Relaxed structures: FeCoNi

One point defect at a time was put into FeCoNi: Ni vacancy; C interstitial. The perfect cell has 27 atoms. Its lattice was held, and the atoms relaxed.

A neutral Ni vacancy in FeCoNi (I4mm), 27-atom cell, spin-polarized, relaxed in PBE (VASP):
{"group": "I4mm", "cell": {"a": 7.473, "c": 10.833}, "sites": [["Co", "2a", 0, 0, 0.3324], ["Co", "8c", 0.1625, 0.1625, 0.8402], ["Co", "8d", 0, 0.3334, 0.3352], ["Fe", "2a", 0, 0, 0.6654], ["Fe", "8c", 0.1667, 0.1667, 0.164], ["Fe", "8d", 0, 0.3321, 0.6666], ["Ni", "8c", 0.1671, 0.1671, 0.4968], ["Ni", "8d", 0, 0.3336, 0.9983]]}

A neutral C interstitial in FeCoNi (I4mm), 27-atom cell, spin-polarized, relaxed in PBE (VASP):
{"group": "I4mm", "cell": {"a": 7.473, "c": 10.833}, "sites": [["C", "2a", 0, 0, 0.8357], ["Co", "2a", 0, 0, 0.0075], ["Co", "8c", 0.1661, 0.1661, 0.5023], ["Co", "8d", 0, 0.3369, 0.002], ["Fe", "2a", 0, 0, 0.3327], ["Fe", "8c", 0.1773, 0.1773, 0.8357], ["Fe", "8d", 0, 0.3338, 0.3314], ["Ni", "2a", 0, 0, 0.661], ["Ni", "8c", 0.1669, 0.1669, 0.1639], ["Ni", "8d", 0, 0.3346, 0.6638]]}
